Relaxed structures: CdHgZnTe3

One point defect at a time was put into CdHgZnTe3: Cd vacancy; Zn-on-Cd antisite; Te interstitial. The perfect cell has 30 atoms. Its lattice was held, and the atoms relaxed.

A neutral Cd vacancy in CdHgZnTe3 (Imm2), 30-atom cell, relaxed in PBE (VASP):
29
Lattice="4.5842 9.1568 0 9.1684 -4.5784 0 -2.2921 6.8676 -9.748" pbc="T T T"
Cd 2.19 6.879 -9.731
Cd 6.979 11.435 -9.731
Te -0.284 6.861 -8.291
Te 9.452 11.452 -8.291
Te 4.569 6.843 -8.125
Te 9.168 6.868 -8.121
Te 4.599 11.471 -8.125
Hg 4.568 4.441 -6.475
Hg 9.193 4.449 -6.504
Hg 0.017 4.716 -6.475
Hg 9.144 9.287 -6.504
Hg 4.584 9.157 -6.409
Te 6.88 0.006 -4.699
Te 2.292 4.578 -4.701
Te 6.872 4.572 -4.699
Te 2.268 9.155 -4.699
Te 6.9 9.158 -4.699
Zn 2.232 2.29 -3.199
Zn 6.876 2.289 -3.23
Zn 2.352 6.866 -3.199
Zn 6.834 6.859 -3.192
Zn 11.502 6.876 -3.192
Te 4.564 2.297 -1.764
Te 9.188 2.281 -1.764
Te 9.168 6.868 -1.761
Te 9.162 -2.464 -1.716
Te 4.591 7.042 -1.716
Cd 9.17 -0.096 -0.127
Cd 4.583 4.675 -0.127

A neutral Zn-on-Cd antisite in CdHgZnTe3 (Imm2), 30-atom cell, relaxed in PBE (VASP):
30
Lattice="4.5842 9.1568 0 9.1684 -4.5784 0 -2.2921 6.8676 -9.748" pbc="T T T"
Te -0.13 6.874 -8.222
Te 9.299 11.44 -8.222
Te 4.548 6.861 -8.135
Te 9.168 6.868 -8.146
Te 4.62 11.453 -8.135
Hg 4.59 4.543 -6.437
Hg -0.006 4.614 -6.437
Hg 9.127 4.563 -6.441
Hg 4.584 9.157 -6.413
Hg 9.209 9.172 -6.441
Te 6.893 -0.014 -4.676
Te 2.292 4.578 -4.697
Te 6.86 4.592 -4.676
Te 2.27 9.142 -4.718
Te 6.898 9.172 -4.718
Zn 2.272 2.282 -3.229
Zn 6.876 2.289 -3.238
Zn 11.469 6.834 -3.225
Zn 2.312 6.875 -3.229
Zn 6.868 6.901 -3.225
Te 4.579 2.318 -1.785
Te 9.174 2.261 -1.785
Te 9.168 6.868 -1.782
Te 9.164 -2.403 -1.717
Te 4.589 6.982 -1.717
Cd 4.535 0.016 -0.076
Cd 9.145 -0.044 -0.077
Cd 4.607 4.622 -0.077
Cd 9.218 4.562 -0.076
Zn 4.584 9.157 -0.096

A neutral Te interstitial in CdHgZnTe3 (Imm2), 30-atom cell, relaxed in PBE (VASP):
31
Lattice="4.5842 9.1568 0 9.1684 -4.5784 0 -2.2921 6.8676 -9.748" pbc="T T T"
Cd 6.886 6.817 -9.713
Cd 6.958 11.738 -9.703
Te 4.471 11.503 -8.305
Te 9.269 11.396 -8.152
Te 4.538 6.787 -8.088
Te 0.067 6.901 -8.085
Te 9.186 6.892 -8.093
Hg 4.756 9.223 -6.669
Hg -0.038 4.518 -6.526
Hg 4.852 4.53 -6.435
Hg 9.319 4.571 -6.374
Hg 9.298 9.156 -6.344
Te 2.381 4.049 -5.083
Te 6.902 9.018 -4.807
Te 2.51 9.525 -4.837
Te 6.966 0.171 -4.66
Te 7.022 4.55 -4.66
Zn 2.156 2.073 -3.351
Zn 7.069 6.842 -3.306
Zn 2.846 7.488 -3.281
Zn 11.559 7.078 -3.233
Zn 6.651 2.376 -3.148
Te 10.238 1.118 -3.022
Te 9.176 -2.283 -1.754
Te 4.341 2.281 -1.841
Te 4.906 6.951 -1.762
Te 9.291 6.969 -1.827
Te 8.406 2.453 -1.171
Cd 4.406 4.596 -0.232
Cd 4.589 0.066 -0.086
Cd 0.101 0.048 -0.042
